Relaxed structures: LuScB2O6

In LuScB2O6, every Lu atom was replaced by V, Ga or In. Each began in the structure of LuScB2O6, and the atoms and the lattice relaxed within its symmetry.

LuScB2O6 (R-3), relaxed in HSE06:
{"group": "R-3", "cell": {"a": 4.835, "c": 15.813}, "sites": [["B", "6c", 0, 0, 0.2538], ["Lu", "3b", 0, 0, 0.5], ["O", "18f", 0.0141, 0.291, 0.7472], ["Sc", "3a", 0, 0, 0]]}

ScVB2O6 (R-3), spin-polarized, relaxed in PBEsol:
{"group": "R-3", "cell": {"a": 4.68, "c": 14.842}, "sites": [["B", "6c", 0, 0, 0.2459], ["O", "18f", 0.01, 0.7098, 0.2472], ["Sc", "3a", 0, 0, 0], ["V", "3b", 0, 0, 0.5]]}

ScVB2O6 (R-3), spin-polarized, relaxed in r2SCAN:
{"group": "R-3", "cell": {"a": 4.693, "c": 14.929}, "sites": [["B", "6c", 0, 0, 0.2462], ["O", "18f", 0.0091, 0.298, 0.2474], ["Sc", "3a", 0, 0, 0], ["V", "3b", 0, 0, 0.5]]}

ScGaB2O6 (R-3), relaxed in r2SCAN:
{"group": "R-3", "cell": {"a": 4.659, "c": 14.809}, "sites": [["B", "6c", 0, 0, 0.2442], ["Ga", "3b", 0, 0, 0.5], ["O", "18f", 0.0129, 0.3018, 0.2461], ["Sc", "3a", 0, 0, 0]]}

ScInB2O6 (R-3), relaxed in HSE06:
{"group": "R-3", "cell": {"a": 4.793, "c": 15.439}, "sites": [["B", "6c", 0, 0, 0.2503], ["In", "3b", 0, 0, 0.5], ["O", "18f", 0.0079, 0.7174, 0.7492], ["Sc", "3a", 0, 0, 0]]}

ScInB2O6 (R-3), relaxed in r2SCAN:
{"group": "R-3", "cell": {"a": 4.803, "c": 15.389}, "sites": [["B", "6c", 0, 0, 0.2503], ["In", "3b", 0, 0, 0.5], ["O", "18f", 0.0084, 0.2908, 0.7493], ["Sc", "3a", 0, 0, 0]]}

ScGaB2O6 (R-3), held on the lattice of LuScB2O6, relaxed in HSE06:
{"group": "R-3", "cell": {"a": 4.832, "c": 15.814}, "sites": [["B", "6c", 0, 0, 0.2439], ["Ga", "3b", 0, 0, 0.5], ["O", "18f", 0.0126, 0.295, 0.2459], ["Sc", "3a", 0, 0, 0]]}

ScGaB2O6 (R-3), held on the lattice of LuScB2O6, relaxed in PBEsol:
{"group": "R-3", "cell": {"a": 4.833, "c": 15.638}, "sites": [["B", "6c", 0, 0, 0.244], ["Ga", "3b", 0, 0, 0.5], ["O", "18f", 0.0104, 0.2953, 0.2461], ["Sc", "3a", 0, 0, 0]]}

ScGaB2O6 (R-3), held on the lattice of LuScB2O6, relaxed in r2SCAN:
{"group": "R-3", "cell": {"a": 4.836, "c": 15.716}, "sites": [["B", "6c", 0, 0, 0.2438], ["Ga", "3b", 0, 0, 0.5], ["O", "18f", 0.0127, 0.7172, 0.2458], ["Sc", "3a", 0, 0, 0]]}
